Relaxed structures: BaPbO3

Biaxial strain was applied to BaPbO3 in the (100) plane. Positive strain is tensile. The atoms and the rest of the lattice relaxed, so that the only stress is the imposed one.

BaPbO3 (I4/mcm), relaxed in r2SCAN+rVV10 (our DFT code):
{"group": "I4/mcm", "cell": {"a": 5.991, "c": 8.678}, "sites": [["Ba", "4b", 0, 0.5, 0.25], ["O", "4a", 0, 0, 0.25], ["O", "8h", 0.2019, 0.2981, 0.5], ["Pb", "4c", 0, 0, 0]]}

BaPbO3 (I4/mcm), relaxed in PBE0 (our DFT code):
{"group": "I4/mcm", "cell": {"a": 5.986, "c": 8.649}, "sites": [["Ba", "4b", 0, 0.5, 0.25], ["O", "4a", 0, 0, 0.25], ["O", "8h", 0.2034, 0.2966, 0.5], ["Pb", "4c", 0, 0, 0]]}

BaPbO3 (I4/mcm), -2% biaxial strain in the (100) plane, relaxed in r2SCAN (our DFT code):
{"group": "Ibam", "cell": {"a": 5.896, "b": 6.122, "c": 8.533}, "sites": [["Ba", "4b", 0, 0.5, 0.25], ["O", "4a", 0, 0, 0.25], ["O", "8j", 0.205, 0.2955, 0], ["Pb", "4c", 0, 0, 0]]}

BaPbO3 (I4/mcm), -2% biaxial strain in the (100) plane, relaxed in PBEsol (our DFT code):
{"group": "Ibam", "cell": {"a": 5.866, "b": 6.098, "c": 8.543}, "sites": [["Ba", "4b", 0, 0.5, 0.25], ["O", "4a", 0, 0, 0.25], ["O", "8j", 0.1969, 0.3027, 0], ["Pb", "4c", 0, 0, 0]]}

BaPbO3 (I4/mcm), -2% biaxial strain in the (100) plane, relaxed in optPBE-vdW (VASP):
{"group": "Ibam", "cell": {"a": 5.967, "b": 6.198, "c": 8.708}, "sites": [["Ba", "4b", 0, 0.5, 0.25], ["O", "4a", 0, 0, 0.25], ["O", "8j", 0.1958, 0.304, 0], ["Pb", "4c", 0, 0, 0]]}

BaPbO3 (I4/mcm), -2% biaxial strain in the (100) plane, relaxed in r2SCAN+rVV10 (our DFT code):
{"group": "Ibam", "cell": {"a": 5.871, "b": 6.096, "c": 8.505}, "sites": [["Ba", "4b", 0, 0.5, 0.25], ["O", "4a", 0, 0, 0.25], ["O", "8j", 0.2046, 0.2954, 0], ["Pb", "4c", 0, 0, 0]]}

BaPbO3 (I4/mcm), -2% biaxial strain in the (100) plane, relaxed in PBE0 (our DFT code):
{"group": "Ibam", "cell": {"a": 5.866, "b": 6.091, "c": 8.477}, "sites": [["Ba", "4b", 0, 0.5, 0.25], ["O", "4a", 0, 0, 0.25], ["O", "8j", 0.206, 0.295, 0], ["Pb", "4c", 0, 0, 0]]}

BaPbO3 (I4/mcm), -1% biaxial strain in the (100) plane, relaxed in r2SCAN (our DFT code):
{"group": "Ibam", "cell": {"a": 5.957, "b": 6.069, "c": 8.62}, "sites": [["Ba", "4b", 0, 0.5, 0.25], ["O", "4a", 0, 0, 0.25], ["O", "8j", 0.2035, 0.297, 0], ["Pb", "4c", 0, 0, 0]]}

BaPbO3 (I4/mcm), -1% biaxial strain in the (100) plane, relaxed in PBEsol (our DFT code):
{"group": "Ibam", "cell": {"a": 5.926, "b": 6.042, "c": 8.63}, "sites": [["Ba", "4b", 0, 0.5, 0.25], ["O", "4a", 0, 0, 0.25], ["O", "8j", 0.1958, 0.3041, 0.5], ["Pb", "4c", 0, 0, 0]]}

BaPbO3 (I4/mcm), -1% biaxial strain in the (100) plane, relaxed in optPBE-vdW (VASP):
{"group": "Ibam", "cell": {"a": 6.028, "b": 6.143, "c": 8.797}, "sites": [["Ba", "4b", 0, 0.5, 0.25], ["O", "4a", 0, 0, 0.25], ["O", "8j", 0.1946, 0.3054, 0.5], ["Pb", "4c", 0, 0, 0]]}

BaPbO3 (I4/mcm), -1% biaxial strain in the (100) plane, relaxed in r2SCAN+rVV10 (our DFT code):
{"group": "Ibam", "cell": {"a": 5.931, "b": 6.043, "c": 8.592}, "sites": [["Ba", "4b", 0, 0.5, 0.25], ["O", "4a", 0, 0, 0.25], ["O", "8j", 0.2033, 0.2969, 0], ["Pb", "4c", 0, 0, 0]]}

BaPbO3 (I4/mcm), -1% biaxial strain in the (100) plane, relaxed in PBE0 (our DFT code):
{"group": "Ibam", "cell": {"a": 5.926, "b": 6.038, "c": 8.563}, "sites": [["Ba", "4b", 0, 0.5, 0.25], ["O", "4a", 0, 0, 0.25], ["O", "8j", 0.2048, 0.2959, 0], ["Pb", "4c", 0, 0, 0]]}

BaPbO3 (I4/mcm), +1% biaxial strain in the (100) plane, relaxed in r2SCAN (our DFT code):
{"group": "Ibam", "cell": {"a": 5.965, "b": 6.077, "c": 8.794}, "sites": [["Ba", "4b", 0, 0.5, 0.25], ["O", "4a", 0, 0, 0.25], ["O", "8j", 0.201, 0.2997, 0], ["Pb", "4c", 0, 0, 0]]}

BaPbO3 (I4/mcm), +1% biaxial strain in the (100) plane, relaxed in PBEsol (our DFT code):
{"group": "Ibam", "cell": {"a": 5.931, "b": 6.046, "c": 8.805}, "sites": [["Ba", "4b", 0, 0.5, 0.25], ["O", "4a", 0, 0, 0.25], ["O", "8j", 0.1933, 0.3067, 0], ["Pb", "4c", 0, 0, 0]]}

BaPbO3 (I4/mcm), +1% biaxial strain in the (100) plane, relaxed in optPBE-vdW (VASP):
{"group": "Ibam", "cell": {"a": 6.034, "b": 6.149, "c": 8.974}, "sites": [["Ba", "4b", 0, 0.5, 0.25], ["O", "4a", 0, 0, 0.25], ["O", "8j", 0.1921, 0.308, 0], ["Pb", "4c", 0, 0, 0]]}

BaPbO3 (I4/mcm), +1% biaxial strain in the (100) plane, relaxed in r2SCAN+rVV10 (our DFT code):
{"group": "Ibam", "cell": {"a": 5.939, "b": 6.051, "c": 8.765}, "sites": [["Ba", "4b", 0, 0.5, 0.25], ["O", "4a", 0, 0, 0.25], ["O", "8j", 0.2007, 0.2998, 0], ["Pb", "4c", 0, 0, 0]]}

BaPbO3 (I4/mcm), +1% biaxial strain in the (100) plane, relaxed in PBE0 (our DFT code):
{"group": "Ibam", "cell": {"a": 5.935, "b": 6.046, "c": 8.736}, "sites": [["Ba", "4b", 0, 0.5, 0.25], ["O", "4a", 0, 0, 0.25], ["O", "8j", 0.203, 0.2986, 0], ["Pb", "4c", 0, 0, 0]]}

BaPbO3 (I4/mcm), +2% biaxial strain in the (100) plane, relaxed in r2SCAN (our DFT code):
{"group": "Ibam", "cell": {"a": 5.914, "b": 6.137, "c": 8.882}, "sites": [["Ba", "4b", 0, 0.5, 0.25], ["O", "4a", 0, 0, 0.25], ["O", "8j", 0.2002, 0.3014, 0], ["Pb", "4c", 0, 0, 0]]}

BaPbO3 (I4/mcm), +2% biaxial strain in the (100) plane, relaxed in PBEsol (our DFT code):
{"group": "Ibam", "cell": {"a": 5.877, "b": 6.106, "c": 8.892}, "sites": [["Ba", "4b", 0, 0.5, 0.25], ["O", "4a", 0, 0, 0.25], ["O", "8j", 0.1921, 0.308, 0], ["Pb", "4c", 0, 0, 0]]}

BaPbO3 (I4/mcm), +2% biaxial strain in the (100) plane, relaxed in optPBE-vdW (VASP):
{"group": "Ibam", "cell": {"a": 5.982, "b": 6.21, "c": 9.063}, "sites": [["Ba", "4b", 0, 0.5, 0.25], ["O", "4a", 0, 0, 0.25], ["O", "8j", 0.1909, 0.3095, 0], ["Pb", "4c", 0, 0, 0]]}

BaPbO3 (I4/mcm), +2% biaxial strain in the (100) plane, relaxed in r2SCAN+rVV10 (our DFT code):
{"group": "Ibam", "cell": {"a": 5.888, "b": 6.111, "c": 8.852}, "sites": [["Ba", "4b", 0, 0.5, 0.25], ["O", "4a", 0, 0, 0.25], ["O", "8j", 0.1995, 0.3015, 0], ["Pb", "4c", 0, 0, 0]]}

BaPbO3 (I4/mcm), +2% biaxial strain in the (100) plane, relaxed in PBE0 (our DFT code):
{"group": "Ibam", "cell": {"a": 5.885, "b": 6.106, "c": 8.823}, "sites": [["Ba", "4b", 0, 0.5, 0.25], ["O", "4a", 0, 0, 0.25], ["O", "8j", 0.203, 0.301, 0], ["Pb", "4c", 0, 0, 0]]}

BaPbO3 (I4/mcm), +2% biaxial strain in the (100) plane, other dimensions held, relaxed in r2SCAN (our DFT code):
{"group": "Ibam", "cell": {"a": 6.017, "b": 6.137, "c": 8.882}, "sites": [["Ba", "4b", 0, 0.5, 0.25], ["O", "4a", 0, 0, 0.25], ["O", "8j", 0.2019, 0.2995, 0], ["Pb", "4c", 0, 0, 0]]}

BaPbO3 (I4/mcm), +2% biaxial strain in the (100) plane, other dimensions held, relaxed in PBEsol (our DFT code):
{"group": "Ibam", "cell": {"a": 5.986, "b": 6.106, "c": 8.892}, "sites": [["Ba", "4b", 0, 0.5, 0.25], ["O", "4a", 0, 0, 0.25], ["O", "8j", 0.1941, 0.3064, 0], ["Pb", "4c", 0, 0, 0]]}

BaPbO3 (I4/mcm), +2% biaxial strain in the (100) plane, other dimensions held, relaxed in optPBE-vdW (VASP):
{"group": "Ibam", "cell": {"a": 6.088, "b": 6.21, "c": 9.063}, "sites": [["Ba", "4b", 0, 0.5, 0.25], ["O", "4a", 0, 0, 0.25], ["O", "8j", 0.1925, 0.3081, 0], ["Pb", "4c", 0, 0, 0]]}

BaPbO3 (I4/mcm), +2% biaxial strain in the (100) plane, other dimensions held, relaxed in r2SCAN+rVV10 (our DFT code):
{"group": "Ibam", "cell": {"a": 5.991, "b": 6.111, "c": 8.852}, "sites": [["Ba", "4b", 0, 0.5, 0.25], ["O", "4a", 0, 0, 0.25], ["O", "8j", 0.2016, 0.2996, 0], ["Pb", "4c", 0, 0, 0]]}

BaPbO3 (I4/mcm), +2% biaxial strain in the (100) plane, other dimensions held, relaxed in PBE0 (our DFT code):
{"group": "Ibam", "cell": {"a": 5.986, "b": 6.106, "c": 8.823}, "sites": [["Ba", "4b", 0, 0.5, 0.25], ["O", "4a", 0, 0, 0.25], ["O", "8j", 0.205, 0.299, 0], ["Pb", "4c", 0, 0, 0]]}
